Relaxed structures: Cs3ZnBr5

In Cs3ZnBr5, every Zn atom was replaced by Mg, Mn, Co or Cd. Each began in the structure of Cs3ZnBr5, and the atoms and the lattice relaxed within its symmetry.

Cs3ZnBr5 (I4/mcm), relaxed in LDA (CP2K):
{"group": "I4/mcm", "cell": {"a": 9.284, "c": 14.764}, "sites": [["Br", "4c", 0, 0, 0], ["Br", "16l", 0.1471, 0.3529, 0.1556], ["Cs", "4a", 0, 0, 0.25], ["Cs", "8h", 0.1569, 0.3431, 0.5], ["Zn", "4b", 0, 0.5, 0.25]]}

Cs3MgBr5 (I4/mcm), relaxed in PBEsol (GPAW):
{"group": "I4/mcm", "cell": {"a": 9.499, "c": 15.475}, "sites": [["Br", "4c", 0, 0, 0], ["Br", "16l", 0.1471, 0.3529, 0.1532], ["Cs", "4a", 0, 0, 0.25], ["Cs", "8h", 0.1592, 0.3408, 0.5], ["Mg", "4b", 0, 0.5, 0.25]]}

Cs3MgBr5 (I4/mcm), relaxed in LDA (CP2K):
{"group": "I4/mcm", "cell": {"a": 9.186, "c": 15.373}, "sites": [["Br", "4c", 0, 0, 0], ["Br", "16l", 0.1526, 0.3474, 0.1527], ["Cs", "4a", 0, 0, 0.25], ["Cs", "8h", 0.1547, 0.3453, 0.5], ["Mg", "4b", 0, 0.5, 0.25]]}

Cs3MnBr5 (I4/mcm), spin-polarized, relaxed in r2SCAN (VASP):
{"group": "I4/mcm", "cell": {"a": 9.66, "c": 15.565}, "sites": [["Br", "4c", 0, 0, 0], ["Br", "16l", 0.1459, 0.3541, 0.1543], ["Cs", "4a", 0, 0, 0.25], ["Cs", "8h", 0.1591, 0.3409, 0.5], ["Mn", "4b", 0, 0.5, 0.25]]}

Cs3MnBr5 (I4/mcm), spin-polarized, relaxed in PBEsol (GPAW):
{"group": "I4/mcm", "cell": {"a": 9.52, "c": 15.234}, "sites": [["Br", "4c", 0, 0, 0], ["Br", "16l", 0.1466, 0.3534, 0.1538], ["Cs", "4a", 0, 0, 0.25], ["Cs", "8h", 0.1585, 0.3415, 0.5], ["Mn", "4b", 0, 0.5, 0.25]]}

Cs3MnBr5 (I4/mcm), spin-polarized, relaxed in LDA (CP2K):
{"group": "I4/mcm", "cell": {"a": 9.239, "c": 15.022}, "sites": [["Br", "4c", 0, 0, 0], ["Br", "16l", 0.1504, 0.3496, 0.1544], ["Cs", "4a", 0, 0, 0.25], ["Cs", "8h", 0.155, 0.345, 0.5], ["Mn", "4b", 0, 0.5, 0.25]]}

Cs3CoBr5 (I4/mcm), spin-polarized, relaxed in r2SCAN (VASP):
{"group": "I4/mcm", "cell": {"a": 9.679, "c": 15.198}, "sites": [["Br", "4c", 0, 0, 0], ["Br", "16l", 0.1411, 0.3589, 0.1569], ["Co", "4b", 0, 0.5, 0.25], ["Cs", "4a", 0, 0, 0.25], ["Cs", "8h", 0.1613, 0.3387, 0.5]]}

Cs3CoBr5 (I4/mcm), spin-polarized, relaxed in PBEsol (GPAW):
{"group": "I4/mcm", "cell": {"a": 9.531, "c": 14.879}, "sites": [["Br", "4c", 0, 0, 0], ["Br", "16l", 0.1417, 0.3583, 0.1565], ["Co", "4b", 0, 0.5, 0.25], ["Cs", "4a", 0, 0, 0.25], ["Cs", "8h", 0.1608, 0.3392, 0.5]]}

Cs3CoBr5 (I4/mcm), spin-polarized, relaxed in LDA (CP2K):
{"group": "I4/mcm", "cell": {"a": 9.265, "c": 14.651}, "sites": [["Br", "4c", 0, 0, 0], ["Br", "16l", 0.1454, 0.3546, 0.157], ["Co", "4b", 0, 0.5, 0.25], ["Cs", "4a", 0, 0, 0.25], ["Cs", "8h", 0.1578, 0.3422, 0.5]]}

Cs3CdBr5 (I4/mcm), relaxed in LDA (CP2K):
{"group": "I4/mcm", "cell": {"a": 9.223, "c": 15.48}, "sites": [["Br", "4c", 0, 0, 0], ["Br", "16l", 0.1574, 0.3426, 0.1501], ["Cd", "4b", 0, 0.5, 0.25], ["Cs", "4a", 0, 0, 0.25], ["Cs", "8h", 0.1514, 0.3486, 0.5]]}

Cs3CdBr5 (I4/mcm), held on the lattice of Cs3ZnBr5, relaxed in r2SCAN (VASP):
{"group": "I4/mcm", "cell": {"a": 9.691, "c": 15.221}, "sites": [["Br", "4c", 0, 0, 0], ["Br", "16l", 0.1529, 0.3471, 0.15], ["Cd", "4b", 0, 0.5, 0.25], ["Cs", "4a", 0, 0, 0.25], ["Cs", "8h", 0.1543, 0.3457, 0.5]]}

Cs3CdBr5 (I4/mcm), held on the lattice of Cs3ZnBr5, relaxed in PBEsol (GPAW):
{"group": "I4/mcm", "cell": {"a": 9.54, "c": 15.006}, "sites": [["Br", "4c", 0, 0, 0], ["Br", "16l", 0.1537, 0.3463, 0.1492], ["Cd", "4b", 0, 0.5, 0.25], ["Cs", "4a", 0, 0, 0.25], ["Cs", "8h", 0.1537, 0.3463, 0.5]]}

Cs3CdBr5 (I4/mcm), held on the lattice of Cs3ZnBr5, relaxed in LDA (CP2K):
{"group": "I4/mcm", "cell": {"a": 9.284, "c": 14.764}, "sites": [["Br", "4c", 0, 0, 0], ["Br", "16l", 0.1586, 0.3414, 0.1495], ["Cd", "4b", 0, 0.5, 0.25], ["Cs", "4a", 0, 0, 0.25], ["Cs", "8h", 0.1494, 0.3506, 0.5]]}
